Crystal record: TaRh6Ga (P4/mmm)

This crystal was modelled from HfRh6Ga (P4/mmm) by replacing Hf by Ta.

r2SCAN: meta-GGA DFT (VASP), gave the structure
HSE06: hybrid DFT (VASP), at the r2SCAN geometry
PBEsol: plane-wave DFT (Quantum ESPRESSO), relaxed for itself
PET-OMat-S: machine-learned potential, relaxed for itself

Computing times, on virtual CPUs of a shared Intel Xeon server
Method | k-points | One run
r2SCAN (VASP) | 7×7×10 | not given
r2SCAN (GPAW) | 7×7×10 | 2.2 min on 8 CPUs
PBEsol (Quantum ESPRESSO) | 7×7×10 | not given
SCAN (VASP) | 7×7×10 | not given
r2SCAN-L (VASP) | 7×7×10 | not given
HSE06 (VASP) | 6×6×8 | not given
PET-OMat-S | n/a | under 1 s on 1 CPU
One run is the wall time to compute the 8-atom cell from scratch, at fixed geometry with those k-points, plus any analysis of its bands, orbitals and charges, which differs between methods. HSE06 (VASP) takes its exact exchange from every second k-point along each axis.

HSE06 tends to make a metal's bands too wide and its moments too large, so a GGA is often nearer to measurement. The density of states is a broadened average over interpolated bands, and can be 20% or more from the value at the Fermi level itself.

The crystal is tetragonal (P4/mmm). Its primitive cell in fractional coordinates:
a, b, c = 5.453, 5.453, 3.813 Å; α, β, γ = 90°, 90°, 90°
Ga 0.5 0.5 0
Rh 0 0.5 0
Rh 0.5 0 0
Rh 0.2513 0.2513 0.5
Rh 0.7487 0.7487 0.5
Rh 0.7487 0.2513 0.5
Rh 0.2513 0.7487 0.5
Ta 0 0 0

Volume per atom (Å³): r2SCAN gives 14.17, PBEsol gives 13.94, PET-OMat-S gives 14.49
Bulk modulus (GPa): PET-OMat-S gives 220
Density of states at E_F (states/eV per atom): r2SCAN gives 0.66, HSE06 gives 0.35, PBEsol gives 0.74

It has no band gap in r2SCAN, and the states at the Fermi level are mainly Rh d. It has none in HSE06 either.

At 0 K, PET-OMat-S finds no imaginary vibration in a supercell of 64 atoms.